Relaxed structures: BaPt2Sb2

Films of BaPt2Sb2 with (110) faces were cut to different thicknesses. Each has the bulk's composition, and bare surfaces. The in-plane lattice was held at the bulk's, and all atoms relaxed.

BaPt2Sb2 (C2/m), relaxed in PBEsol:
{"group": "C2/m", "cell": {"a": 6.711, "b": 6.784, "c": 10.404, "beta": 91.57}, "sites": [["Ba", "4i", 0.2442, 0, 0.2467], ["Pt", "4g", 0, 0.2114, 0], ["Pt", "4i", 0.2465, 0.5, 0.3788], ["Sb", "4h", 0, 0.2502, 0.5], ["Sb", "4i", 0.2199, 0.5, 0.1198]]}

The (110) surface of BaPt2Sb2 (C2/m), 4.8 Å film, relaxed in r2SCAN:
10
Lattice="10.4795 0.0056 0 -0.0898 4.8207 0 0 0 15.671" pbc="T T F"
Ba 2.509 1.427 6.437
Sb 9.123 1.153 6.496
Sb 5.731 3.282 6.491
Pt 10.222 3.629 7.107
Pt 6.594 0.839 7.359
Pt 3.98 4.094 8.312
Pt 0.352 1.304 8.564
Sb 4.844 1.651 9.18
Ba 8.065 3.506 9.234
Sb 1.451 3.78 9.175

The (110) surface of BaPt2Sb2 (C2/m), 4.8 Å film, relaxed in PBEsol:
10
Lattice="10.4038 -0.0001 0 -0.0918 4.7702 0 0 0 15.671" pbc="T T F"
Sb 9.038 1.14 6.507
Ba 2.491 1.43 6.472
Sb 5.688 3.219 6.479
Pt 10.143 3.587 7.106
Pt 6.535 0.806 7.377
Pt 3.961 4.069 8.294
Pt 0.353 1.289 8.565
Sb 4.808 1.657 9.192
Ba 8.005 3.445 9.199
Sb 1.458 3.736 9.164

The (110) surface of BaPt2Sb2 (C2/m), 9.5 Å film, relaxed in r2SCAN:
20
Lattice="10.4795 0.0056 0 -0.0898 4.8207 0 0 0 20.4409" pbc="T T F"
Sb 9.312 1.289 6.408
Sb 5.415 3.679 6.498
Ba 2.664 1.249 6.614
Pt 6.64 1.288 6.831
Pt 10.397 3.709 7.004
Pt 0.174 1.26 8.727
Pt 4.085 3.677 8.941
Sb 5.277 1.284 9.031
Ba 7.977 3.701 8.983
Sb 1.334 3.679 9.237
Sb 9.333 1.307 11.204
Sb 5.39 3.702 11.41
Ba 2.69 1.285 11.458
Pt 6.582 1.309 11.5
Pt 0.013 3.72 11.714
Pt 0.27 1.278 13.437
Pt 4.027 3.698 13.61
Ba 8.003 3.737 13.827
Sb 5.252 1.307 13.943
Sb 1.355 3.697 14.033

The (110) surface of BaPt2Sb2 (C2/m), 9.5 Å film, relaxed in PBEsol:
20
Lattice="10.4038 -0.0001 0 -0.0918 4.7702 0 0 0 20.4409" pbc="T T F"
Sb 9.228 1.264 6.42
Sb 5.36 3.633 6.534
Ba 2.635 1.228 6.685
Pt 6.598 1.267 6.851
Pt 10.314 3.659 7.026
Pt 0.159 1.243 8.737
Pt 4.016 3.634 8.945
Ba 7.918 3.656 8.988
Sb 5.247 1.267 9.056
Sb 1.321 3.638 9.263
Sb 9.267 1.29 11.178
Sb 5.341 3.661 11.385
Ba 2.67 1.272 11.453
Pt 6.571 1.294 11.496
Pt 0.025 3.686 11.704
Pt 0.273 1.269 13.414
Pt 3.989 3.661 13.59
Ba 7.952 3.7 13.756
Sb 5.228 1.296 13.907
Sb 1.359 3.665 14.021

The (110) surface of BaPt2Sb2 (C2/m), 14.3 Å film, relaxed in r2SCAN:
30
Lattice="10.4795 0.0056 0 -0.0898 4.8207 0 0 0 25.2109" pbc="T T F"
Sb 5.469 3.596 6.424
Sb 9.388 1.146 6.478
Ba 2.699 1.171 6.59
Pt 6.705 1.199 6.785
Pt -0.047 3.542 7.042
Pt 0.237 1.078 8.833
Pt 4.144 3.646 8.863
Sb 5.331 1.259 8.971
Ba 7.988 3.697 9.022
Sb 1.436 3.525 9.194
Pt 6.614 1.317 11.355
Sb 9.381 1.492 11.364
Sb 5.307 3.708 11.387
Ba 2.764 1.271 11.484
Pt 0.163 4.009 11.471
Pt 0.117 1.026 13.74
Ba 7.995 3.769 13.727
Sb 5.453 1.331 13.824
Sb 1.379 3.547 13.847
Pt 4.145 3.722 13.856
Sb 9.323 1.514 16.017
Ba 2.771 1.343 16.189
Sb 5.428 3.781 16.239
Pt 6.615 1.394 16.348
Pt 0.043 3.956 16.378
Pt 0.327 1.492 18.168
Pt 4.055 3.84 18.425
Ba 8.06 3.869 18.621
Sb 1.371 3.894 18.733
Sb 5.29 1.444 18.786

The (110) surface of BaPt2Sb2 (C2/m), 14.3 Å film, relaxed in PBEsol:
30
Lattice="10.4038 -0.0001 0 -0.0918 4.7702 0 0 0 25.2109" pbc="T T F"
Sb 9.3 1.111 6.533
Sb 5.408 3.543 6.475
Ba 2.658 1.142 6.691
Pt 6.652 1.173 6.821
Pt -0.059 3.489 7.101
Pt 0.209 1.045 8.891
Pt 4.085 3.6 8.889
Sb 5.296 1.24 9.018
Ba 7.916 3.651 9.051
Sb 1.427 3.465 9.245
Pt 6.596 1.301 11.38
Sb 9.306 1.487 11.354
Sb 5.262 3.664 11.393
Ba 2.746 1.247 11.502
Pt 0.15 3.959 11.499
Pt 0.125 1.022 13.712
Ba 7.933 3.734 13.709
Sb 5.417 1.317 13.818
Pt 4.083 3.681 13.831
Sb 1.373 3.494 13.856
Sb 9.252 1.516 15.966
Ba 2.763 1.33 16.16
Sb 5.383 3.742 16.193
Pt 6.594 1.381 16.321
Pt 0.066 3.936 16.319
Pt 0.334 1.492 18.109
Pt 4.027 3.808 18.39
Ba 8.021 3.839 18.52
Sb 5.271 1.438 18.736
Sb 1.379 3.87 18.678

The (110) surface of BaPt2Sb2 (C2/m), 19.1 Å film, relaxed in r2SCAN:
40
Lattice="10.4795 0.0056 0 -0.0898 4.8207 0 0 0 29.9808" pbc="T T F"
Sb 9.349 1.248 6.409
Sb 5.442 3.66 6.407
Ba 2.666 1.231 6.555
Pt 6.679 1.264 6.764
Pt 10.392 3.658 7.002
Pt 0.208 1.174 8.752
Pt 4.083 3.676 8.833
Sb 5.277 1.288 8.936
Ba 7.968 3.728 8.985
Sb 1.36 3.609 9.202
Pt 6.594 1.329 11.313
Sb 9.366 1.439 11.287
Sb 5.308 3.721 11.341
Ba 2.74 1.293 11.439
Pt 0.11 3.914 11.589
Pt 0.178 1.111 13.654
Sb 5.443 1.324 13.769
Pt 4.157 3.716 13.804
Ba 8.012 3.765 13.752
Sb 1.416 3.58 13.914
Sb 9.436 1.513 16.067
Ba 2.84 1.328 16.229
Pt 6.695 1.377 16.177
Sb 5.409 3.769 16.212
Pt 0.195 3.976 16.326
Pt 0.262 1.173 18.392
Ba 8.112 3.8 18.542
Sb 5.544 1.372 18.64
Sb 1.486 3.654 18.694
Pt 4.257 3.764 18.668
Sb 9.492 1.484 20.779
Ba 2.884 1.365 20.996
Sb 5.575 3.805 21.045
Pt 6.769 1.417 21.148
Pt 0.165 3.913 21.229
Pt 0.459 1.435 22.979
Pt 4.173 3.829 23.216
Ba 8.186 3.862 23.426
Sb 5.41 1.433 23.574
Sb 1.503 3.845 23.572

The (110) surface of BaPt2Sb2 (C2/m), 19.1 Å film, relaxed in PBEsol:
40
Lattice="10.4038 -0.0001 0 -0.0918 4.7702 0 0 0 29.9808" pbc="T T F"
Sb 9.261 1.204 6.489
Sb 5.37 3.6 6.48
Ba 2.62 1.196 6.677
Pt 6.623 1.23 6.821
Pt 10.307 3.589 7.084
Pt 0.178 1.129 8.836
Pt 4.021 3.622 8.885
Sb 5.244 1.26 9.004
Ba 7.897 3.672 9.037
Sb 1.35 3.541 9.279
Sb 9.288 1.423 11.308
Pt 6.574 1.304 11.359
Sb 5.258 3.67 11.37
Ba 2.719 1.263 11.48
Pt 0.101 3.867 11.631
Pt 0.178 1.096 13.664
Sb 5.404 1.307 13.784
Pt 4.1 3.671 13.81
Ba 7.949 3.725 13.76
Sb 1.41 3.527 13.936
Sb 9.361 1.506 16.045
Ba 2.822 1.309 16.221
Pt 6.671 1.362 16.171
Sb 5.367 3.727 16.196
Pt 0.189 3.937 16.316
Pt 0.266 1.167 18.35
Ba 8.052 3.771 18.501
Sb 5.513 1.364 18.611
Pt 4.197 3.73 18.622
Sb 1.483 3.611 18.673
Sb 9.421 1.493 20.702
Ba 2.874 1.362 20.944
Sb 5.526 3.774 20.977
Pt 6.75 1.411 21.095
Pt 0.189 3.905 21.145
Pt 0.464 1.445 22.897
Pt 4.148 3.804 23.16
Ba 8.151 3.838 23.304
Sb 5.401 1.434 23.501
Sb 1.509 3.829 23.491
